Relaxed structures: Cs2CuSbF6

Hydrostatic pressure was applied to Cs2CuSbF6. The atoms and the lattice relaxed at each pressure.

Cs2CuSbF6 (P4/mmm), at 2.5 GPa, relaxed in PBEsol (Quantum ESPRESSO):
{"group": "P4/mmm", "cell": {"a": 4.382, "c": 9.058}, "sites": [["Cs", "2h", 0.5, 0.5, 0.2087], ["Cu", "1a", 0, 0, 0], ["F", "2e", 0, 0.5, 0.5], ["F", "2f", 0, 0.5, 0], ["F", "2g", 0, 0, 0.2619], ["Sb", "1b", 0, 0, 0.5]]}

Cs2CuSbF6 (P4/mmm), at 5 GPa, relaxed in PBEsol (Quantum ESPRESSO):
{"group": "P4/mmm", "cell": {"a": 4.36, "c": 8.756}, "sites": [["Cs", "2h", 0.5, 0.5, 0.2118], ["Cu", "1a", 0, 0, 0], ["F", "2e", 0, 0.5, 0.5], ["F", "2f", 0, 0.5, 0], ["F", "2g", 0, 0, 0.2535], ["Sb", "1b", 0, 0, 0.5]]}

Cs2CuSbF6 (P4/mmm), at 10 GPa, relaxed in PBEsol (Quantum ESPRESSO) (doubtful):
{"group": "P4/mmm", "cell": {"a": 4.296, "c": 8.472}, "sites": [["Cs", "2h", 0.5, 0.5, 0.2157], ["Cu", "1a", 0, 0, 0], ["F", "2e", 0, 0.5, 0.5], ["F", "2f", 0, 0.5, 0], ["F", "2g", 0, 0, 0.2472], ["Sb", "1b", 0, 0, 0.5]]}
